Trigonal Y6TaO12 from first principles

The starting structure is a calculated one from the Alexandria database (agm006089660).

How was it computed?
r2SCAN: meta-GGA DFT (our DFT code), gave the structure
PBEsol: plane-wave DFT (our DFT code), relaxed for itself
MACE-MPA-0: machine-learned potential, relaxed for itself

Computing times, on virtual CPUs of a shared AMD EPYC server
Method | k-points | One run
r2SCAN (our DFT code) | 5×5×5 | 61 s on 1 CPU
r2SCAN (VASP) | 5×5×5 | not given
PBEsol (our DFT code) | 5×5×5 | 33 s on 1 CPU
TPSS (VASP) | 5×5×5 | not given
r2SCAN-L (VASP) | 5×5×5 | not given
HSE06 (our DFT code) | 5×5×5 | 54 s on 6 CPUs
HSE12s (our DFT code) | 5×5×5 | 59 s on 6 CPUs
MACE-MPA-0 | n/a | under 1 s on 1 CPU
One run is the wall time to compute the 19-atom cell from scratch, at fixed geometry with those k-points, plus any analysis of its bands, orbitals and charges, which differs between methods.

The density of states is a broadened average over interpolated bands, and can be 20% or more from the value at the Fermi level itself.

Where are the atoms?
The crystal is trigonal (R-3). Its primitive cell in POSCAR format:
Y6TaO12
1.0
4.8936 2.8253 3.101
-4.8936 2.8253 3.101
0 -5.6507 3.101
O Y Ta
12 6 1
Direct
0.564 0.8223 0.4122
0.436 0.1777 0.5878
0.8223 0.4122 0.564
0.1777 0.5878 0.436
0.4122 0.564 0.8223
0.5878 0.436 0.1777
0.0718 0.3027 0.9594
0.9282 0.6973 0.0406
0.3027 0.9594 0.0718
0.6973 0.0406 0.9282
0.9594 0.0718 0.3027
0.0406 0.9282 0.6973
0.3023 0.6102 0.1392
0.6977 0.3898 0.8608
0.6102 0.1392 0.3023
0.3898 0.8608 0.6977
0.1392 0.3023 0.6102
0.8608 0.6977 0.3898
0 0 0

What is known of its stability?
At 0 K, PBEsol finds no imaginary vibration at the zone centre, though the hybrid HSE06 in our DFT code finds it unstable, with imaginary vibration at the zone centre (down to 93i cm⁻¹).

What does the calculation predict?
Formation energy (eV/atom): r2SCAN gives −3.663, PBEsol gives −3.449, MACE-MPA-0 gives −3.551
Bulk modulus (GPa): PBEsol gives 161, MACE-MPA-0 gives 143
Density of states within 0.4 eV of E_F (states/eV per atom): r2SCAN gives 0.57, PBEsol gives 0.55
Shear modulus (GPa): PBEsol gives 66, MACE-MPA-0 gives 65